Relaxed structures: VRuO3

Films of VRuO3 with (010) faces were cut to different thicknesses. Each has the bulk's composition, and bare surfaces. Indices refer to the conventional cell of the ordered crystal (P-1). The in-plane lattice was held at the bulk's, and all atoms relaxed.

VRuO3 (P-1), spin-polarized, relaxed in PBEsol:
{"group": "P-1", "cell": {"a": 4.904, "b": 4.952, "c": 5.306, "alpha": 64.22, "beta": 63.49, "gamma": 63.2}, "sites": [["O", "2i", 0.0871, 0.2294, 0.2692], ["O", "2i", 0.2509, 0.0716, 0.7586], ["O", "2i", 0.4212, 0.5671, 0.2635], ["Ru", "2i", 0.1579, 0.6533, 0.0164], ["V", "2i", 0.3419, 0.8484, 0.4753]]}

The (010) surface of VRuO3 (P-1), 4.2 Å film, spin-polarized, relaxed in r2SCAN:
10
Lattice="4.9943 -0.0102 0 -2.4169 4.7635 0 0 0 16.6573" pbc="T T F"
O 1.665 2.818 6.532
O 1.177 0.276 7.389
Ru 0.473 4.032 7.404
O -0.984 1.944 7.566
V 2.213 1.759 7.774
V -0.085 0.401 8.884
O 3.112 0.217 9.092
O 0.951 1.885 9.268
Ru -0.762 2.892 9.253
O -1.954 4.106 10.125

The (010) surface of VRuO3 (P-1), 4.2 Å film, spin-polarized, relaxed in PBEsol:
10
Lattice="4.9039 -0.002 0 -2.3654 4.7487 0 0 0 16.6573" pbc="T T F"
O 1.636 2.826 6.494
O 1.167 0.278 7.368
Ru 0.494 4.015 7.393
O -0.945 1.943 7.581
V 2.161 1.783 7.783
V -0.067 0.376 8.874
O 3.038 0.216 9.077
O 0.926 1.882 9.29
Ru -0.766 2.893 9.264
O -1.909 4.082 10.163

The (010) surface of VRuO3 (P-1), 8.5 Å film, spin-polarized, relaxed in r2SCAN (doubtful):
20
Lattice="4.9943 -0.0102 0 -2.4169 4.7635 0 0 0 20.8827" pbc="T T F"
O 1.428 3.046 6.431
Ru -0.076 4.223 6.936
O 0.725 0.431 7.423
V 1.943 1.886 7.572
O 3.701 2.305 8.054
O 0.573 4.497 8.727
V -0.392 0.783 8.931
O 1.293 2 9.372
Ru -0.352 3.122 9.795
O -1.98 4.22 10.142
O 3.963 1.403 10.741
Ru 2.336 2.501 11.088
O 0.691 3.622 11.511
V 4.792 0.076 11.951
O 1.411 1.125 12.156
O 3.277 3.308 12.829
V 0.041 3.737 13.311
O 3.676 0.428 13.46
Ru 2.06 1.4 13.947
O 0.555 2.577 14.451

The (010) surface of VRuO3 (P-1), 8.5 Å film, spin-polarized, relaxed in PBEsol (doubtful):
20
Lattice="4.9039 -0.002 0 -2.3654 4.7487 0 0 0 20.8827" pbc="T T F"
O 1.371 3.07 6.504
Ru -0.017 4.425 6.946
O 0.656 0.398 7.527
V 1.988 1.878 7.559
O 3.63 2.377 8.145
O 0.585 4.489 8.786
V 4.491 0.789 8.909
O 1.276 1.957 9.388
Ru -0.332 3.119 9.807
O -1.959 4.227 10.146
O 3.916 1.386 10.737
Ru 2.289 2.494 11.076
O 0.681 3.656 11.494
V 4.735 0.073 11.974
O 1.372 1.124 12.096
O 3.231 3.234 12.737
V -0.031 3.735 13.324
O 3.667 0.466 13.356
Ru 1.974 1.188 13.937
O 0.586 2.543 14.378

The (010) surface of VRuO3 (P-1), 12.7 Å film, spin-polarized, relaxed in r2SCAN (doubtful):
30
Lattice="4.9943 -0.0102 0 -2.4169 4.7635 0 0 0 25.1081" pbc="T T F"
O 1.246 3.083 6.405
Ru -0.26 4.253 6.922
O 0.544 0.47 7.41
V 1.756 1.928 7.553
O 3.519 2.347 8.038
O 0.402 4.547 8.706
V 4.431 0.834 8.918
O 1.114 2.047 9.355
Ru -0.525 3.184 9.778
O -2.163 4.264 10.126
O 3.799 1.449 10.729
Ru 2.155 2.552 11.074
O 0.518 3.682 11.494
V 4.598 0.134 11.926
O 1.298 1.082 12.242
O 2.958 3.239 12.866
V -0.341 4.187 13.182
O 3.738 0.639 13.614
Ru 2.101 1.769 14.034
O 0.457 2.872 14.379
O 1.425 0.067 14.982
Ru -0.213 1.147 15.33
O 3.143 2.274 15.753
V -0.175 3.487 16.19
O 1.437 4.537 16.402
O 0.737 1.974 17.07
V 2.5 2.393 17.555
O -1.283 3.861 17.698
Ru 4.516 0.068 18.186
O 3.01 1.238 18.703

The (010) surface of VRuO3 (P-1), 12.7 Å film, spin-polarized, relaxed in PBEsol (doubtful):
30
Lattice="4.9039 -0.002 0 -2.3654 4.7487 0 0 0 25.1081" pbc="T T F"
O 1.24 3.093 6.511
Ru -0.152 4.446 6.941
O 0.525 0.416 7.531
V 1.859 1.899 7.564
O 3.499 2.397 8.141
O 0.466 4.51 8.775
V 4.372 0.818 8.913
O 1.153 1.965 9.396
Ru -0.456 3.15 9.793
O -2.082 4.247 10.146
O 3.755 1.428 10.755
Ru 2.118 2.541 11.091
O 0.495 3.681 11.523
V 4.509 0.102 11.922
O 1.275 1.081 12.234
O 2.911 3.237 12.874
V -0.323 4.217 13.186
O 3.691 0.637 13.585
Ru 2.068 1.777 14.017
O 0.432 2.89 14.353
O 1.364 0.073 14.962
Ru -0.262 1.17 15.315
O 3.033 2.353 15.712
V -0.186 3.5 16.195
O 1.355 4.556 16.333
O 0.687 1.921 16.967
V 2.327 2.419 17.545
O -1.243 3.904 17.577
Ru 1.973 4.62 18.167
O 2.946 1.225 18.597

The (010) surface of VRuO3 (P-1), 16.9 Å film, spin-polarized, relaxed in r2SCAN (doubtful):
40
Lattice="4.9943 -0.0102 0 -2.4169 4.7635 0 0 0 29.3335" pbc="T T F"
O 1.233 3.113 6.38
Ru -0.271 4.281 6.901
O 0.53 0.495 7.39
V 1.744 1.955 7.525
O 3.509 2.373 8.014
O 0.388 4.571 8.685
V 4.415 0.859 8.891
O 1.1 2.067 9.33
Ru -0.537 3.207 9.756
O 2.816 4.274 10.096
O 3.78 1.474 10.704
Ru 2.131 2.577 11.051
O 0.494 3.714 11.481
V 4.575 0.147 11.888
O 1.28 1.117 12.232
O 2.932 3.268 12.834
V -0.404 4.214 13.182
O 3.671 0.624 13.527
Ru 2.071 1.819 14.013
O 0.345 2.851 14.385
O 1.189 0.179 14.948
Ru -0.537 1.211 15.32
O 2.858 2.396 15.807
V -0.478 3.58 16.152
O 1.18 4.515 16.5
O 0.254 1.913 17.101
V 1.953 2.872 17.445
O -1.377 4.08 17.852
Ru 4.398 0.443 18.282
O 2.749 1.545 18.629
O 1.295 3.51 19.238
Ru -0.345 4.587 19.577
O 0.434 0.963 20.003
V 2.114 2.161 20.442
O -1.27 3.222 20.648
O 3.02 0.647 21.32
V -0.209 1.075 21.808
O 1.005 2.534 21.943
Ru -0.611 3.512 22.433
O -2.116 4.68 22.953

The (010) surface of VRuO3 (P-1), 16.9 Å film, spin-polarized, relaxed in PBEsol (doubtful):
40
Lattice="4.9039 -0.002 0 -2.3654 4.7487 0 0 0 29.3335" pbc="T T F"
O 1.258 3.09 6.505
Ru -0.13 4.443 6.941
O 0.542 0.412 7.523
V 1.872 1.896 7.561
O 3.513 2.398 8.14
O 0.473 4.505 8.779
V 4.378 0.812 8.901
O 1.158 1.96 9.387
Ru -0.448 3.144 9.795
O -2.075 4.244 10.139
O 3.754 1.424 10.74
Ru 2.115 2.535 11.084
O 0.492 3.693 11.532
V 4.512 0.091 11.914
O 1.268 1.094 12.24
O 2.907 3.218 12.861
V -0.371 4.21 13.189
O 3.659 0.597 13.529
Ru 2.047 1.784 14.013
O 0.366 2.853 14.383
O 1.146 0.172 14.951
Ru -0.535 1.241 15.32
O 2.756 2.426 15.804
V -0.483 3.564 16.144
O 1.143 4.554 16.472
O 0.243 1.931 17.093
V 1.903 2.932 17.42
O -1.346 4.081 17.802
Ru 4.3 0.488 18.25
O 2.662 1.599 18.594
O 1.221 3.53 19.195
Ru -0.406 4.63 19.538
O 0.353 1.065 19.946
V 2.038 2.211 20.433
O -1.327 3.269 20.555
O 2.902 0.626 21.193
V -0.36 1.13 21.772
O 0.969 2.613 21.81
Ru -0.724 3.332 22.392
O -2.112 4.684 22.829
